Relaxed structures: Au8AgZn6

The outermost plane of Au on both faces of a (0001) film of Au8AgZn6 was replaced by Ni, Cu or Pd. The film has 30 atoms in its cell. They relaxed, at the in-plane lattice that an earlier step gave it.

A (0001) film of Au8AgZn6, about 11 Å thick (on the ordered crystal's own axes), relaxed in PBEsol:
30
Lattice="7.4399 0 0 -3.7199 6.4431 0 0 0 22.1101" pbc="T T F"
Au 4.445 0.636 6.82
Au 2.048 2.275 6.82
Au 4.667 3.532 6.82
Zn -0.65 1.744 7.055
Zn 2.534 5.008 7.055
Zn -1.884 6.134 7.055
Au 0 4.295 7.221
Au 0 0 9.022
Zn 0.959 2.598 9.131
Zn -1.95 4.314 9.131
Zn 0.991 5.975 9.131
Ag 3.72 2.148 9.151
Au 2.472 0.031 10.378
Au 6.177 2.125 10.378
Au 2.511 4.287 10.378
Au 1.209 2.156 11.732
Au -2.457 4.318 11.732
Au 1.248 6.412 11.732
Zn 2.729 0.468 12.979
Zn 5.67 2.129 12.979
Zn 2.761 3.846 12.979
Ag 0 4.295 12.96
Au 0 0 13.088
Au 3.72 2.148 14.889
Zn 5.604 0.309 15.055
Zn 1.186 1.435 15.055
Zn 4.37 4.699 15.055
Au -0.947 2.911 15.29
Au 1.672 4.168 15.29
Au -0.725 5.807 15.29

A (0001) film of Au8AgZn6, about 11 Å thick (on the ordered crystal's own axes), relaxed in r2SCAN:
30
Lattice="7.4399 0 0 -3.7199 6.4431 0 0 0 22.1101" pbc="T T F"
Au 4.472 0.634 6.747
Au 2.033 2.253 6.747
Au 4.655 3.556 6.747
Zn -0.631 1.731 6.946
Zn 2.536 5.031 6.946
Zn -1.905 6.123 6.946
Au 0 4.295 7.183
Au 0 0 8.979
Ag 3.72 2.148 9.101
Zn 0.953 2.594 9.093
Zn -1.95 4.321 9.093
Zn 0.997 5.971 9.093
Au 2.482 0.018 10.366
Au 6.183 2.141 10.366
Au 2.495 4.284 10.366
Au 1.225 2.159 11.744
Au -2.463 4.303 11.744
Au 1.238 6.425 11.744
Zn 2.722 0.472 13.017
Zn 5.67 2.122 13.017
Zn 2.767 3.85 13.017
Ag 0 4.295 13.009
Au 0 0 13.131
Au 3.72 2.148 14.927
Zn 5.625 0.32 15.164
Zn 1.184 1.412 15.164
Zn 4.35 4.712 15.164
Au -0.935 2.888 15.364
Au 1.687 4.19 15.364
Au -0.752 5.809 15.364

A (0001) film of Au8AgZn6, about 11 Å thick (on the ordered crystal's own axes), with Ni for the outermost Au, relaxed in PBEsol:
30
Lattice="7.4399 0 0 -3.7199 6.4431 0 0 0 21.4772" pbc="T T F"
Ni 4.254 0.86 6.743
Ni 2.337 2.329 6.743
Ni 4.568 3.254 6.743
Au 0 4.295 6.976
Zn -0.999 1.881 7.236
Zn 2.591 4.637 7.236
Zn -1.592 6.368 7.236
Au 0 0 8.696
Zn 1.071 2.504 8.725
Zn -2.087 4.264 8.725
Zn 1.016 6.119 8.725
Ag 3.72 2.148 9.029
Au -1.113 2.23 10.112
Au 2.345 4.365 10.112
Au -1.233 6.292 10.112
Au 4.952 0.151 11.365
Au 1.375 2.079 11.365
Au 4.833 4.213 11.365
Ag 0 4.295 12.448
Au 0 0 12.781
Zn 2.704 0.324 12.752
Zn 5.807 2.179 12.752
Zn 2.649 3.94 12.752
Zn 5.312 0.075 14.241
Zn 1.129 1.806 14.241
Zn 4.719 4.562 14.241
Au 3.72 2.148 14.501
Ni -0.849 3.189 14.734
Ni 1.382 4.114 14.734
Ni -0.534 5.583 14.734

A (0001) film of Au8AgZn6, about 11 Å thick (on the ordered crystal's own axes), with Ni for the outermost Au, relaxed in r2SCAN:
30
Lattice="7.4399 0 0 -3.7199 6.4431 0 0 0 21.4772" pbc="T T F"
Ni 4.257 0.853 6.711
Ni 2.33 2.33 6.711
Ni 4.573 3.26 6.711
Au 0 4.295 6.884
Zn -0.964 1.874 7.095
Zn 2.579 4.672 7.095
Zn -1.615 6.341 7.095
Au 0 0 8.581
Zn 1.061 2.524 8.693
Zn -2.064 4.263 8.693
Zn 1.004 6.1 8.693
Ag 3.72 2.148 9
Au -1.097 2.235 10.096
Au 2.333 4.375 10.096
Au -1.236 6.276 10.096
Au 4.955 0.167 11.381
Au 1.387 2.068 11.381
Au 4.817 4.208 11.381
Ag 0 4.295 12.477
Zn 2.716 0.343 12.784
Zn 5.784 2.181 12.784
Zn 2.659 3.919 12.784
Au 0 0 12.896
Zn 5.335 0.102 14.382
Zn 1.141 1.771 14.382
Zn 4.684 4.569 14.382
Au 3.72 2.148 14.593
Ni -0.853 3.183 14.767
Ni 1.39 4.113 14.767
Ni -0.537 5.59 14.767

A (0001) film of Au8AgZn6, about 11 Å thick (on the ordered crystal's own axes), with Cu for the outermost Au, relaxed in PBEsol:
30
Lattice="7.4399 0 0 -3.7199 6.4431 0 0 0 21.4772" pbc="T T F"
Cu 4.262 0.783 6.652
Cu 2.267 2.36 6.652
Cu 4.631 3.3 6.652
Au 0 4.295 6.995
Zn -0.921 1.801 7.081
Zn 2.621 4.745 7.081
Zn -1.699 6.34 7.081
Au 0 0 8.752
Zn 1.023 2.526 8.755
Zn -2.044 4.294 8.755
Zn 1.021 6.066 8.755
Ag 3.72 2.148 8.942
Au -1.2 2.184 10.09
Au 2.429 4.312 10.09
Au -1.229 6.39 10.09
Au 4.949 0.053 11.387
Au 1.291 2.131 11.387
Au 4.919 4.26 11.387
Ag 0 4.295 12.536
Au 0 0 12.725
Zn 2.699 0.377 12.722
Zn 5.764 2.149 12.722
Zn 2.697 3.917 12.722
Zn 5.419 0.103 14.397
Zn 1.099 1.698 14.397
Zn 4.641 4.642 14.397
Au 3.72 2.148 14.482
Cu -0.911 3.143 14.825
Cu 1.453 4.083 14.825
Cu -0.543 5.66 14.825

A (0001) film of Au8AgZn6, about 11 Å thick (on the ordered crystal's own axes), with Cu for the outermost Au, relaxed in r2SCAN:
30
Lattice="7.4399 0 0 -3.7199 6.4431 0 0 0 21.4772" pbc="T T F"
Cu 4.272 0.767 6.608
Cu 2.248 2.36 6.608
Cu 4.64 3.316 6.608
Zn -0.862 1.79 6.87
Au 0 4.295 6.89
Zn 2.6 4.802 6.87
Zn -1.739 6.294 6.87
Au 0 0 8.598
Zn 0.993 2.566 8.728
Zn -1.994 4.3 8.728
Zn 1.001 6.02 8.728
Ag 3.72 2.148 8.869
Au -1.203 2.17 10.074
Au 2.442 4.316 10.074
Au -1.239 6.4 10.074
Au 4.959 0.043 11.404
Au 1.278 2.127 11.404
Au 4.923 4.273 11.404
Ag 0 4.295 12.609
Zn 2.719 0.423 12.75
Zn 5.714 2.143 12.75
Zn 2.727 3.877 12.75
Au 0 0 12.879
Zn 5.459 0.149 14.607
Zn 1.12 1.641 14.607
Au 3.72 2.148 14.587
Zn 4.581 4.653 14.607
Cu -0.92 3.127 14.869
Cu 1.472 4.083 14.869
Cu -0.552 5.676 14.869

A (0001) film of Au8AgZn6, about 11 Å thick (on the ordered crystal's own axes), with Pd for the outermost Au, relaxed in PBEsol:
30
Lattice="7.4399 0 0 -3.7199 6.4431 0 0 0 21.4772" pbc="T T F"
Pd 4.436 0.606 6.611
Pd 2.027 2.298 6.611
Pd 4.697 3.539 6.611
Zn -0.772 1.843 6.887
Au 0 4.295 6.86
Zn 2.51 4.853 6.887
Zn -1.738 6.191 6.887
Au 0 0 8.565
Ag 3.72 2.148 8.763
Zn 1.001 2.557 8.834
Zn -2.006 4.297 8.834
Zn 1.005 6.032 8.834
Au 2.453 0.036 10.049
Au 6.182 2.107 10.049
Au 2.524 4.301 10.049
Au 1.196 2.142 11.428
Au -2.462 4.336 11.428
Au 1.267 6.408 11.428
Zn 2.715 0.411 12.643
Zn 5.726 2.146 12.643
Zn 2.718 3.886 12.643
Ag 0 4.295 12.714
Au 0 0 12.912
Zn 5.458 0.253 14.59
Zn 1.21 1.59 14.59
Au 3.72 2.148 14.617
Zn 4.492 4.6 14.59
Pd -0.977 2.904 14.866
Pd 1.693 4.145 14.866
Pd -0.716 5.837 14.866

A (0001) film of Au8AgZn6, about 11 Å thick (on the ordered crystal's own axes), with Pd for the outermost Au, relaxed in r2SCAN:
30
Lattice="7.4399 0 0 -3.7199 6.4431 0 0 0 21.4772" pbc="T T F"
Pd 4.455 0.595 6.556
Pd 2.008 2.288 6.556
Pd 4.697 3.56 6.556
Zn -0.749 1.831 6.757
Au 0 4.295 6.77
Zn 2.508 4.879 6.757
Zn -1.76 6.176 6.757
Au 0 0 8.481
Ag 3.72 2.148 8.725
Zn 0.993 2.56 8.798
Zn -2 4.303 8.798
Zn 1.007 6.023 8.798
Au 2.461 0.012 10.041
Au 6.199 2.125 10.041
Au 2.5 4.306 10.041
Au 1.22 2.137 11.436
Au -2.479 4.318 11.436
Au 1.259 6.431 11.436
Zn 2.713 0.42 12.679
Zn 5.72 2.14 12.679
Zn 2.727 3.883 12.679
Ag 0 4.295 12.752
Au 0 0 12.996
Zn 5.48 0.267 14.72
Zn 1.212 1.564 14.72
Au 3.72 2.148 14.707
Zn 4.469 4.612 14.72
Pd -0.977 2.883 14.921
Pd 1.712 4.155 14.921
Pd -0.735 5.848 14.921
